Relaxed structures: WSiGe

The amount of Sn in WSiGe was varied, by putting it in place of one Ge atom in cells of 36, 24 and 12 atoms. In each cell the atoms and the lattice relaxed.

Sn substituting for Ge in WSiGe (Cmmm), 8.33% Sn, relaxed in LDA:
{"group": "Imm2", "cell": {"a": 9.183, "b": 13.796, "c": 7.992}, "sites": [["Ge", "2a", 0, 0, 0.8332], ["Ge", "2b", 0, 0.5, 0.3324], ["Ge", "2b", 0, 0.5, 0.6655], ["Ge", "4d", 0, 0.1672, 0.6662], ["Ge", "4d", 0, 0.1703, 0.3371], ["Ge", "4d", 0, 0.3338, 0.8331], ["Ge", "4d", 0, 0.334, 0.1655], ["Si", "4c", 0.2453, 0.5, 0.843], ["Si", "4c", 0.2498, 0, 0.6625], ["Si", "8e", 0.2499, 0.3331, 0.3377], ["Si", "8e", 0.25, 0.3333, 0.6603], ["Sn", "2a", 0, 0, 0.1702], ["W", "2a", 0, 0, 0.5072], ["W", "2b", 0, 0.5, 0.0004], ["W", "4c", 0.2451, 0.5, 0.4956], ["W", "4d", 0, 0.1702, 0.9968], ["W", "4d", 0, 0.3338, 0.5002], ["W", "8e", 0.2499, 0.3333, 0.9997]]}

Sn substituting for Ge in WSiGe (Cmmm), 12.5% Sn, relaxed in LDA:
24
Lattice="-2.3104 -3.9862 -4.6001 2.3104 3.9862 -4.6001 6.9355 -4.0197 -4.6001" pbc="T T T"
Si 5.805 -3.365 -11.5
W 8.057 -2.007 -11.465
Ge 4.615 -5.337 -9.2
W 2.33 -4.013 -9.2
W 6.933 -3.972 -9.2
Ge 4.625 -2.673 -9.2
Ge 2.317 -1.392 -9.2
Ge 6.929 -1.353 -9.2
W 9.203 -0.055 -9.2
W 4.661 -0.039 -9.2
Si 3.439 -4.656 -6.892
Si 1.225 -3.373 -6.937
Si 5.805 -3.365 -6.9
W 3.464 -2.008 -6.9
W 8.057 -2.007 -6.935
Si 5.75 -0.67 -6.908
Si 1.104 -0.64 -6.9
Si 3.535 0.614 -6.863
Sn 0.02 -2.674 -4.6
Ge 4.618 -2.685 -4.6
Ge 2.36 -1.319 -4.6
Ge 2.299 1.33 -4.6
W 3.464 -2.008 -2.3
Si 1.104 -0.64 -2.3

Sn substituting for Ge in WSiGe (Cmmm), 25% Sn, relaxed in LDA:
12
Lattice="-2.3257 -4.0126 0 -4.66 0.0206 0 0 0 -9.242" pbc="T T T"
Si -3.434 -3.37 -6.87
W -1.2 -1.985 -6.879
Si -3.54 -0.629 -6.924
Ge -4.675 -2.651 -4.621
Ge -2.337 -1.326 -4.621
W -4.655 0.018 -4.621
Si -3.434 -3.37 -2.372
W -1.2 -1.985 -2.363
Si -3.54 -0.629 -2.318
Sn -4.63 -2.677 0
Ge -2.291 -1.352 0
W -4.653 0.016 0
